Relaxed structures: AlInPSb

One point defect at a time was put into AlInPSb: Al vacancy; P-on-Al antisite. The perfect cell has 32 atoms. Its lattice was held, and the atoms relaxed.

A neutral Al vacancy in AlInPSb (Pmm2), 32-atom cell, spin-polarized, relaxed in PBEsol (VASP):
{"group": "Fmm2", "cell": {"a": 16.832, "b": 17.108, "c": 11.995}, "sites": [["Al", "4a", 0, 0, 0.9908], ["Al", "8b", 0.25, 0.25, 0.486], ["Al", "8c", 0, 0.2419, 0.4893], ["Al", "8d", 0.2462, 0, 0.9821], ["In", "16e", 0.1155, 0.1247, 0.7601], ["In", "16e", 0.1273, 0.1203, 0.2722], ["P", "8d", 0.1208, 0, 0.8831], ["P", "8d", 0.1271, 0, 0.3973], ["P", "16e", 0.1238, 0.25, 0.8836], ["Sb", "8c", 0, 0.0964, 0.591], ["Sb", "8c", 0, 0.129, 0.1197], ["Sb", "16e", 0.2482, 0.1243, 0.6155]]}

A neutral P-on-Al antisite in AlInPSb (Pmm2), 32-atom cell, relaxed in PBEsol (VASP):
{"group": "Fmm2", "cell": {"a": 16.832, "b": 17.108, "c": 11.995}, "sites": [["Al", "4a", 0, 0, 0.9923], ["Al", "8b", 0.25, 0.25, 0.4864], ["Al", "8c", 0, 0.2493, 0.9851], ["Al", "8d", 0.2389, 0, 0.9865], ["In", "16e", 0.1248, 0.1228, 0.7597], ["In", "16e", 0.1269, 0.1232, 0.2705], ["P", "4a", 0, 0, 0.4713], ["P", "8d", 0.1183, 0, 0.8825], ["P", "8d", 0.138, 0, 0.393], ["P", "16e", 0.1246, 0.2478, 0.8829], ["Sb", "8c", 0, 0.1188, 0.6056], ["Sb", "8c", 0, 0.1261, 0.1227], ["Sb", "16e", 0.248, 0.1249, 0.115]]}
